Computed properties of Zr6CuTe2 (P-62m)

The starting structure is a calculated one from the Alexandria database (agm002209105).

How was it computed?
The geometry is from r2SCAN (our DFT code, 500 eV cutoff) under symmetry constraints. Single-point runs followed with the hybrid HSE06 (our DFT code). Values from PBEsol (our DFT code) and the machine-learned potential PET-OMat-S follow a separate relaxation.

Computing times, on virtual CPUs of a shared AMD EPYC server
Method | k-points | One run
r2SCAN (our DFT code) | 5×5×9 | 53 s on 1 CPU
r2SCAN (VASP) | 5×5×9 | not given
PBEsol (our DFT code) | 5×5×9 | 54 s on 1 CPU
r2SCAN+SOC (our DFT code) | 5×5×9 | 95 s on 2 CPUs
HSE06 (our DFT code) | 5×5×9 | 67 s on 8 CPUs
PET-OMat-S | n/a | under 1 s on 1 CPU
One run is the wall time to compute the 9-atom cell from scratch, at fixed geometry with those k-points, plus any analysis of its bands, orbitals and charges, which differs between methods.

HSE06 tends to make a metal's bands too wide and its moments too large, so a GGA is often nearer to measurement. The density of states is a broadened average over interpolated bands, and can be 20% or more from the value at the Fermi level itself.

Where are the atoms?
The crystal is hexagonal (P-62m). Its primitive cell in POSCAR format:
Zr6CuTe2
1.0
7.6574 0 0
-3.8287 6.6315 0
0 0 3.8148
Cu Zr Te
1 6 2
Direct
0 0 0
0.4078 0 0
0.5922 0.5922 0
0 0.4078 0
0.7604 0 0.5
0.2396 0.2396 0.5
0 0.7604 0.5
0.3333 0.6667 0.5
0.6667 0.3333 0.5

What does the calculation predict?
Formation energy (eV/atom): r2SCAN gives −0.597, PBEsol gives −0.574, PET-OMat-S gives −0.493
Volume per atom (Å³): r2SCAN gives 21.52, PBEsol gives 20.82, PET-OMat-S gives 21.67
Bulk modulus (GPa): PBEsol gives 123, PET-OMat-S gives 107
Density of states at E_F (states/eV per atom): r2SCAN gives 0.50, HSE06 gives 0.38, PBEsol gives 0.56
Shear modulus (GPa): PBEsol gives 61, PET-OMat-S gives 49
Debye temperature from elasticity (K): PBEsol gives 341, PET-OMat-S gives 307
Highest phonon at Γ (cm⁻¹): PBEsol gives 230, PET-OMat-S gives 222

It has no band gap in r2SCAN, and the states at the Fermi level are mainly Zr d. It has none in HSE06 either.

What is known of its stability?
At 0 K, PBEsol finds no imaginary vibration at the zone centre.